Relaxed structures from a DFT study of Ca on C's site in C (Fd-3m)

They can include metastable forms and reference structures, such as a clean host or a free molecule. Learned potentials proposed many of the starting structures, and made any amorphous part.

A periodic cell (C127Ca, charge -2), relaxed in DD-RSH-CAM:
128
Lattice="7.1195 -7.1195 0 7.1195 0 7.1195 0 -7.1195 7.1195" pbc="T T T"
C 4.866 -3.974 1.322
C 3.137 -2.245 1.32
C 1.552 -0.642 1.527
C 6.419 -5.513 1.608
C 7.602 -8.478 2.245
C 3.992 -4.891 2.227
C 2.226 -3.121 2.224
C 5.748 -6.637 2.265
C 6.686 -7.554 3.115
C 4.866 -5.796 3.144
C 8.453 -5.789 3.113
C 3.112 -4.006 3.111
C 6.69 -3.975 3.143
C 1.325 -2.243 3.132
C 4.899 -2.221 3.11
C 3.137 -0.432 3.131
C 7.57 -10.233 4.001
C 5.79 -8.451 4.001
C 9.347 -8.455 4.008
C 4.002 -6.671 4.005
C 7.566 -6.671 4.007
C 2.227 -4.894 3.996
C 5.781 -4.89 4.014
C 4.004 -3.115 4.002
C 6.68 -9.345 4.892
C 4.898 -7.564 4.892
C 8.457 -7.565 4.894
C 3.141 -5.799 4.869
C 6.675 -5.783 4.897
C 10.239 -5.787 4.892
C 1.327 -3.982 4.871
C 4.899 -4.008 4.896
C 8.457 -4.005 4.893
C 6.691 -2.257 4.862
C 3.113 -2.223 4.894
C 4.866 -0.434 4.861
C 7.607 -11.989 5.755
C 5.792 -10.238 5.787
C 9.348 -10.228 5.782
C 4.008 -8.454 5.785
C 7.566 -8.454 5.784
C 11.113 -8.459 5.779
C 5.787 -6.676 5.784
C 9.343 -6.675 5.783
C 2.259 -6.645 5.754
C 4.013 -4.893 5.78
C 7.566 -4.897 5.783
C 5.782 -3.127 5.779
C 6.424 -0.718 6.404
C 1.568 -5.578 6.465
C 6.688 -11.125 6.684
C 4.899 -9.346 6.673
C 8.458 -9.343 6.672
C 3.122 -7.561 6.675
C 6.677 -7.565 6.673
C 10.232 -7.567 6.67
C 4.9 -5.784 6.672
C 8.457 -5.785 6.673
C 12.017 -5.795 6.683
C 3.141 -3.983 6.686
C 6.677 -4.009 6.67
C 10.239 -4.005 6.675
C 4.867 -2.257 6.684
C 8.454 -2.227 6.676
C 9.379 -11.989 7.533
C 12.868 -8.495 7.524
Ca 7.431 -13.781 7.55
C 5.748 -11.974 7.603
C 4.001 -10.23 7.569
C 7.567 -10.231 7.566
C 11.122 -10.238 7.557
C 2.255 -8.479 7.589
C 5.786 -8.454 7.563
C 9.344 -8.454 7.563
C 4.011 -6.676 7.562
C 7.566 -6.676 7.563
C 11.121 -6.676 7.562
C 5.787 -4.897 7.561
C 9.344 -4.897 7.562
C 7.566 -3.119 7.56
C 8.454 -11.125 8.448
C 12.018 -7.556 8.443
C 3.124 -5.788 8.448
C 6.685 -2.227 8.442
C 6.676 -9.34 8.455
C 10.238 -9.345 8.451
C 4.901 -7.565 8.454
C 8.457 -7.566 8.453
C 6.678 -5.784 8.452
C 10.233 -5.783 8.454
C 4.899 -4.005 8.451
C 8.458 -4.008 8.452
C 11.129 -12.017 9.341
C 5.781 -10.223 9.346
C 9.344 -10.235 9.341
C 12.909 -10.233 9.339
C 4.011 -8.456 9.343
C 7.566 -8.454 9.342
C 11.128 -8.452 9.339
C 5.788 -6.675 9.341
C 9.345 -6.675 9.341
C 7.566 -4.896 9.342
C 9.374 -13.823 9.364
C 7.538 -11.976 9.381
C 10.237 -11.126 10.231
C 8.457 -9.345 10.233
C 12.02 -9.342 10.23
C 6.676 -7.567 10.229
C 10.238 -7.564 10.233
C 4.899 -5.787 10.234
C 8.459 -5.785 10.229
C 6.68 -4.005 10.233
C 11.12 -13.8 11.117
C 9.344 -12.016 11.123
C 12.91 -12.019 11.125
C 7.561 -10.235 11.122
C 11.127 -10.236 11.122
C 5.782 -8.458 11.112
C 9.344 -8.453 11.123
C 7.566 -6.677 11.119
C 12.021 -11.128 12.016
C 10.239 -9.345 12.013
C 8.453 -7.561 12.012
C 6.686 -5.797 12.012
C 12.868 -13.836 12.862
C 11.129 -12.018 12.906
C 9.346 -10.236 12.904
C 7.539 -8.495 12.863

A periodic cell (C127Ca, charge +4), relaxed in DD-RSH-CAM:
128
Lattice="7.1195 -7.1195 0 7.1195 0 7.1195 0 -7.1195 7.1195" pbc="T T T"
C 4.862 -3.964 1.367
C 3.156 -2.259 1.368
C 6.405 -5.475 1.635
C 1.621 -0.707 1.602
C 7.575 -8.466 2.243
C 3.99 -4.884 2.235
C 2.234 -3.128 2.233
C 5.764 -6.651 2.258
C 6.689 -7.546 3.134
C 8.45 -5.784 3.136
C 3.119 -4.001 3.118
C 4.901 -2.22 3.118
C 4.863 -5.751 3.155
C 6.655 -3.959 3.16
C 1.371 -2.256 3.153
C 3.155 -0.472 3.156
C 7.552 -10.231 4.009
C 5.787 -8.451 4.008
C 9.353 -8.455 4.026
C 4.004 -6.683 4.012
C 7.569 -6.668 4.021
C 2.233 -4.887 3.993
C 5.783 -4.883 4.028
C 4.009 -3.111 4.009
C 6.68 -9.336 4.901
C 4.903 -7.559 4.902
C 8.46 -7.56 4.908
C 3.152 -5.751 4.863
C 6.679 -5.78 4.908
C 10.237 -5.781 4.902
C 1.37 -3.968 4.864
C 4.901 -4.001 4.9
C 8.459 -4.004 4.901
C 6.656 -2.262 4.857
C 3.12 -2.221 4.899
C 4.862 -0.47 4.861
C 7.568 -11.999 5.777
C 5.787 -10.229 5.787
C 9.352 -10.215 5.784
C 4.01 -8.452 5.786
C 11.11 -8.457 5.782
C 7.567 -8.448 5.79
C 2.242 -6.673 5.775
C 5.791 -6.671 5.79
C 9.346 -6.669 5.791
C 4.024 -4.886 5.784
C 7.569 -4.894 5.791
C 5.784 -3.13 5.781
C 1.605 -5.524 6.422
C 6.407 -0.739 6.376
C 3.154 -3.965 6.648
C 4.862 -2.258 6.649
C 6.687 -11.103 6.691
C 4.903 -9.337 6.679
C 8.46 -9.331 6.678
C 3.137 -7.552 6.688
C 6.681 -7.558 6.68
C 10.231 -7.561 6.678
C 4.908 -5.78 6.678
C 8.459 -5.782 6.68
C 12.008 -5.79 6.688
C 6.68 -4.011 6.677
C 10.238 -4.005 6.678
C 8.451 -2.24 6.682
C 12.882 -8.482 7.548
Ca 7.471 -13.804 7.588
C 5.763 -11.977 7.583
C 9.365 -11.994 7.569
C 4.005 -10.227 7.555
C 7.569 -10.216 7.57
C 11.124 -10.235 7.581
C 2.249 -8.468 7.568
C 5.791 -8.448 7.567
C 9.346 -8.447 7.569
C 4.022 -6.671 7.568
C 7.569 -6.67 7.568
C 11.118 -6.67 7.567
C 5.791 -4.893 7.569
C 9.347 -4.893 7.567
C 7.569 -3.124 7.566
C 12.009 -7.55 8.446
C 3.137 -5.79 8.448
C 6.689 -2.237 8.444
C 8.45 -11.101 8.454
C 6.679 -9.33 8.459
C 10.238 -9.336 8.457
C 4.909 -7.561 8.458
C 8.459 -7.558 8.456
C 6.681 -5.782 8.456
C 10.231 -5.781 8.458
C 4.903 -4.005 8.457
C 8.46 -4.01 8.457
C 11.129 -12.008 9.349
C 9.351 -10.226 9.35
C 12.907 -10.23 9.348
C 11.131 -8.451 9.348
C 7.57 -8.448 9.345
C 5.791 -6.67 9.345
C 9.347 -6.672 9.345
C 7.567 -4.893 9.346
C 9.368 -13.789 9.364
C 7.562 -11.97 9.384
C 5.783 -10.21 9.355
C 4.026 -8.456 9.353
C 10.239 -11.121 10.237
C 8.459 -9.337 10.234
C 12.022 -9.339 10.236
C 6.68 -7.561 10.228
C 10.238 -7.56 10.234
C 4.903 -5.781 10.233
C 8.46 -5.781 10.229
C 6.68 -4.004 10.234
C 11.125 -13.776 11.125
C 9.351 -12.008 11.13
C 12.906 -12.009 11.127
C 7.581 -10.23 11.128
C 11.129 -10.23 11.127
C 5.784 -8.458 11.109
C 9.351 -8.453 11.124
C 7.568 -6.673 11.115
C 12.021 -11.121 12.018
C 10.24 -9.34 12.018
C 8.45 -7.558 11.999
C 6.687 -5.793 12.001
C 12.885 -13.805 12.877
C 11.13 -12.009 12.906
C 9.351 -10.234 12.905
C 7.563 -8.487 12.87

A periodic cell (C127Ca, charge +3, net moment 1 μB), relaxed in DD-RSH-CAM:
128
Lattice="7.1195 -7.1195 0 7.1195 0 7.1195 0 -7.1195 7.1195" pbc="T T T"
C 3.147 -2.25 1.346
C 4.861 -3.963 1.362
C 6.407 -5.465 1.648
C 1.594 -0.672 1.568
C 3.989 -4.882 2.237
C 2.228 -3.122 2.23
C 7.582 -8.477 2.254
C 5.766 -6.65 2.264
C 6.69 -7.55 3.133
C 8.457 -5.783 3.136
C 3.111 -3.999 3.12
C 1.345 -2.248 3.145
C 4.892 -2.217 3.114
C 3.147 -0.449 3.147
C 4.861 -5.758 3.156
C 6.653 -3.96 3.159
C 7.564 -10.231 4.009
C 5.79 -8.45 4.01
C 9.348 -8.452 4.019
C 4.008 -6.679 4.01
C 7.57 -6.667 4.02
C 2.228 -4.889 3.998
C 5.78 -4.884 4.029
C 4.005 -3.111 4.009
C 6.684 -9.338 4.9
C 4.905 -7.56 4.9
C 8.46 -7.56 4.906
C 3.145 -5.773 4.871
C 6.679 -5.779 4.907
C 10.241 -5.783 4.903
C 1.344 -3.975 4.873
C 4.892 -4.005 4.903
C 8.461 -4.004 4.902
C 6.653 -2.262 4.857
C 3.111 -2.223 4.897
C 4.861 -0.464 4.86
C 7.579 -11.986 5.764
C 5.789 -10.228 5.788
C 9.348 -10.22 5.787
C 4.014 -8.452 5.786
C 11.108 -8.459 5.78
C 7.568 -8.447 5.791
C 2.26 -6.67 5.763
C 5.791 -6.671 5.791
C 9.347 -6.67 5.791
C 4.017 -4.891 5.788
C 7.569 -4.893 5.791
C 5.78 -3.131 5.782
C 6.409 -0.751 6.365
C 1.581 -5.558 6.457
C 6.689 -11.105 6.687
C 4.906 -9.338 6.679
C 8.46 -9.333 6.679
C 3.137 -7.558 6.681
C 6.681 -7.559 6.679
C 10.232 -7.562 6.677
C 4.906 -5.781 6.679
C 8.459 -5.782 6.68
C 12.011 -5.792 6.69
C 3.146 -3.973 6.671
C 6.679 -4.009 6.677
C 10.241 -4.006 6.68
C 4.861 -2.259 6.655
C 8.458 -2.239 6.68
C 12.885 -8.486 7.548
Ca 7.422 -13.802 7.582
C 5.767 -11.974 7.586
C 9.38 -11.984 7.568
C 4.009 -10.23 7.56
C 7.57 -10.218 7.571
C 11.127 -10.232 7.576
C 2.264 -8.478 7.568
C 5.791 -8.447 7.568
C 9.347 -8.447 7.569
C 4.019 -6.671 7.568
C 7.569 -6.671 7.568
C 11.12 -6.67 7.568
C 5.791 -4.894 7.568
C 9.347 -4.894 7.567
C 7.57 -3.123 7.565
C 12.012 -7.548 8.445
C 6.69 -2.236 8.448
C 8.457 -11.102 8.456
C 6.679 -9.332 8.459
C 10.241 -9.335 8.456
C 4.906 -7.56 8.457
C 8.459 -7.559 8.456
C 3.137 -5.784 8.455
C 6.682 -5.782 8.457
C 10.232 -5.779 8.459
C 4.905 -4.003 8.457
C 8.46 -4.008 8.457
C 11.134 -12.008 9.35
C 12.909 -10.232 9.348
C 4.018 -8.451 9.348
C 11.133 -8.45 9.348
C 7.569 -8.448 9.345
C 5.791 -6.67 9.345
C 9.347 -6.671 9.345
C 7.568 -4.894 9.345
C 9.382 -13.791 9.374
C 7.572 -11.97 9.386
C 5.78 -10.209 9.355
C 9.354 -10.225 9.35
C 10.243 -11.12 10.238
C 8.461 -9.337 10.234
C 12.025 -9.338 10.236
C 6.679 -7.562 10.229
C 10.241 -7.559 10.233
C 4.905 -5.781 10.235
C 8.46 -5.781 10.231
C 6.684 -4.003 10.235
C 11.128 -13.782 11.127
C 9.354 -12.007 11.132
C 12.909 -12.01 11.125
C 7.582 -10.23 11.128
C 11.132 -10.23 11.127
C 5.78 -8.457 11.107
C 9.354 -8.453 11.123
C 7.57 -6.673 11.116
C 12.025 -11.122 12.019
C 10.243 -9.34 12.017
C 8.457 -7.559 11.999
C 6.689 -5.79 12.002
C 12.888 -13.808 12.872
C 11.133 -12.01 12.907
C 9.355 -10.235 12.904
C 7.573 -8.489 12.868

A periodic cell (C127Ca, net moment 2 μB), relaxed in DD-RSH-CAM:
128
Lattice="7.1195 -7.1195 0 7.1195 0 7.1195 0 -7.1195 7.1195" pbc="T T T"
Ca 7.356 -6.84 0.603
C 4.882 -3.957 1.315
C 3.167 -2.241 1.316
C 6.45 -5.463 1.584
C 1.649 -0.678 1.563
C 7.623 -8.481 2.248
C 4.008 -4.874 2.213
C 2.249 -3.116 2.212
C 5.762 -6.613 2.254
C 6.709 -7.536 3.104
C 4.88 -5.767 3.133
C 8.473 -5.769 3.103
C 3.13 -3.996 3.103
C 6.7 -3.955 3.132
C 1.361 -2.244 3.13
C 4.917 -2.21 3.096
C 3.166 -0.429 3.127
C 7.586 -10.228 3.995
C 5.809 -8.436 3.984
C 9.369 -8.445 4.002
C 4.017 -6.657 3.994
C 7.588 -6.655 3.995
C 2.241 -4.885 3.99
C 5.798 -4.874 4.003
C 4.022 -3.103 3.99
C 6.699 -2.246 4.841
C 4.883 -0.429 4.843
C 6.699 -9.329 4.877
C 8.477 -7.55 4.883
C 4.918 -7.548 4.876
C 3.146 -5.782 4.868
C 6.696 -5.768 4.883
C 10.257 -5.77 4.878
C 1.345 -3.983 4.869
C 4.911 -3.998 4.883
C 8.478 -3.991 4.877
C 3.13 -2.217 4.882
C 7.606 -11.992 5.76
C 5.808 -10.217 5.768
C 9.36 -10.223 5.77
C 4.028 -8.438 5.766
C 7.585 -8.439 5.77
C 11.127 -8.447 5.761
C 5.806 -6.66 5.768
C 9.364 -6.659 5.768
C 2.257 -6.64 5.756
C 4.022 -4.884 5.77
C 7.586 -4.881 5.768
C 5.798 -3.117 5.76
C 6.447 -0.702 6.348
C 1.474 -5.663 6.551
C 6.701 -11.104 6.66
C 4.919 -9.328 6.656
C 8.476 -9.329 6.659
C 10.251 -7.551 6.655
C 3.144 -7.545 6.655
C 6.697 -7.549 6.657
C 4.918 -5.771 6.657
C 8.476 -5.771 6.657
C 12.035 -5.775 6.662
C 3.146 -3.981 6.668
C 6.695 -3.997 6.654
C 10.257 -3.991 6.657
C 4.88 -2.248 6.653
C 8.474 -2.217 6.656
C 9.376 -11.988 7.526
C 4.023 -10.218 7.546
C 7.584 -10.216 7.549
C 11.136 -10.228 7.543
C 12.881 -8.488 7.502
C 5.807 -8.439 7.546
C 9.363 -8.439 7.547
C 4.029 -6.66 7.547
C 7.585 -6.66 7.547
C 11.139 -6.657 7.543
C 5.805 -4.883 7.546
C 9.364 -4.882 7.546
C 7.588 -3.109 7.542
C 5.771 -11.949 7.566
C 2.289 -8.472 7.553
C 8.477 -11.102 8.435
C 6.697 -9.325 8.437
C 10.258 -9.328 8.434
C 4.921 -7.55 8.436
C 8.476 -7.55 8.437
C 12.033 -7.537 8.423
C 3.144 -5.769 8.431
C 6.697 -5.771 8.436
C 10.251 -5.769 8.438
C 4.918 -3.99 8.434
C 8.478 -3.997 8.437
C 6.708 -2.218 8.422
C 11.148 -11.999 9.325
C 5.8 -10.205 9.331
C 9.366 -10.216 9.325
C 12.928 -10.218 9.322
C 4.038 -8.443 9.33
C 7.585 -8.438 9.325
C 11.15 -8.437 9.323
C 5.806 -6.66 9.325
C 9.363 -6.66 9.326
C 7.585 -4.883 9.326
C 9.409 -13.787 9.358
C 7.575 -11.946 9.368
C 10.259 -11.108 10.214
C 8.478 -9.328 10.214
C 12.042 -9.326 10.212
C 6.696 -7.551 10.211
C 10.258 -7.548 10.214
C 4.919 -5.769 10.215
C 8.476 -5.772 10.216
C 6.699 -3.991 10.215
C 11.143 -13.778 11.104
C 9.368 -11.998 11.107
C 12.927 -12.001 11.105
C 7.586 -10.219 11.106
C 11.148 -10.218 11.105
C 5.8 -8.445 11.091
C 9.366 -8.439 11.102
C 7.584 -6.663 11.103
C 12.041 -11.109 11.996
C 10.259 -9.328 11.994
C 8.477 -7.548 11.989
C 6.702 -5.774 11.991
C 12.89 -13.799 12.836
C 7.575 -8.482 12.833
C 11.148 -11.999 12.885
C 9.367 -10.222 12.884

A periodic cell (C127Ca, charge +2, atomic moments summing to 1.4 μB), relaxed in r2SCAN:
128
Lattice="7.1195 -7.1195 0 7.1195 0 7.1195 0 -7.1195 7.1195" pbc="T T T"
C 4.86 -3.967 1.343
C 3.141 -2.25 1.337
C 1.574 -0.658 1.54
C 6.42 -5.473 1.643
C 7.578 -8.478 2.245
C 3.986 -4.888 2.23
C 2.225 -3.123 2.224
C 5.752 -6.648 2.27
C 6.685 -7.553 3.124
C 8.454 -5.784 3.127
C 3.111 -4.003 3.115
C 1.341 -2.248 3.136
C 4.892 -2.22 3.109
C 3.141 -0.448 3.137
C 4.861 -5.774 3.15
C 6.669 -3.963 3.155
C 7.562 -10.234 4.003
C 5.786 -8.453 4.004
C 9.345 -8.456 4.012
C 4.002 -6.679 4.007
C 7.567 -6.671 4.013
C 2.225 -4.893 3.994
C 5.779 -4.889 4.024
C 4.004 -3.115 4.003
C 6.679 -9.343 4.894
C 4.899 -7.564 4.895
C 8.457 -7.564 4.899
C 3.141 -5.781 4.869
C 6.677 -5.783 4.902
C 10.239 -5.786 4.896
C 1.341 -3.982 4.869
C 4.892 -4.009 4.898
C 8.46 -4.008 4.894
C 6.67 -2.266 4.851
C 3.112 -2.227 4.891
C 4.862 -0.453 4.857
C 7.577 -11.993 5.759
C 5.786 -10.233 5.784
C 9.345 -10.226 5.781
C 4.01 -8.456 5.78
C 7.565 -8.453 5.785
C 11.106 -8.461 5.776
C 2.255 -6.677 5.757
C 5.788 -6.676 5.785
C 9.345 -6.674 5.784
C 4.012 -4.896 5.784
C 7.569 -4.897 5.785
C 5.779 -3.135 5.777
C 6.43 -0.751 6.366
C 1.571 -5.578 6.462
C 6.684 -11.112 6.684
C 4.899 -9.342 6.673
C 8.458 -9.339 6.673
C 3.131 -7.563 6.674
C 6.679 -7.563 6.674
C 10.232 -7.566 6.671
C 4.903 -5.786 6.673
C 8.458 -5.787 6.673
C 12.015 -5.796 6.684
C 3.14 -3.981 6.67
C 6.677 -4.014 6.67
C 10.239 -4.008 6.673
C 4.862 -2.261 6.664
C 8.456 -2.241 6.67
C 12.874 -8.502 7.536
Ca 7.366 -13.794 7.569
C 5.752 -11.966 7.588
C 9.375 -11.99 7.562
C 4.002 -10.231 7.558
C 7.567 -10.224 7.566
C 11.121 -10.238 7.565
C 2.256 -8.481 7.56
C 5.788 -8.453 7.561
C 9.345 -8.453 7.563
C 4.015 -6.675 7.562
C 7.567 -6.675 7.562
C 11.119 -6.674 7.562
C 5.788 -4.897 7.564
C 9.345 -4.897 7.561
C 7.568 -3.127 7.558
C 12.015 -7.553 8.441
C 3.13 -5.788 8.449
C 6.685 -2.238 8.44
C 8.455 -11.11 8.453
C 6.677 -9.335 8.454
C 10.239 -9.341 8.451
C 4.903 -7.564 8.451
C 8.458 -7.564 8.451
C 6.678 -5.787 8.45
C 10.231 -5.783 8.453
C 4.899 -4.008 8.451
C 8.458 -4.011 8.452
C 11.129 -12.014 9.343
C 5.779 -10.213 9.348
C 9.351 -10.229 9.344
C 12.907 -10.237 9.34
C 4.012 -8.453 9.341
C 7.569 -8.452 9.34
C 11.131 -8.453 9.341
C 5.788 -6.674 9.339
C 9.345 -6.676 9.34
C 7.565 -4.897 9.339
C 9.376 -13.795 9.367
C 7.566 -11.959 9.396
C 10.241 -11.124 10.232
C 8.46 -9.342 10.229
C 12.023 -9.343 10.229
C 6.677 -7.567 10.223
C 10.239 -7.563 10.228
C 4.899 -5.786 10.229
C 8.458 -5.785 10.226
C 6.68 -4.007 10.23
C 11.121 -13.791 11.119
C 9.351 -12.013 11.126
C 12.906 -12.016 11.12
C 7.572 -10.235 11.122
C 11.13 -10.235 11.121
C 5.779 -8.46 11.101
C 9.351 -8.457 11.116
C 7.568 -6.679 11.11
C 12.023 -11.127 12.014
C 10.241 -9.346 12.01
C 8.456 -7.567 11.996
C 6.685 -5.796 11.999
C 7.569 -8.51 12.846
C 12.874 -13.82 12.854
C 11.131 -12.015 12.903
C 9.351 -10.241 12.899
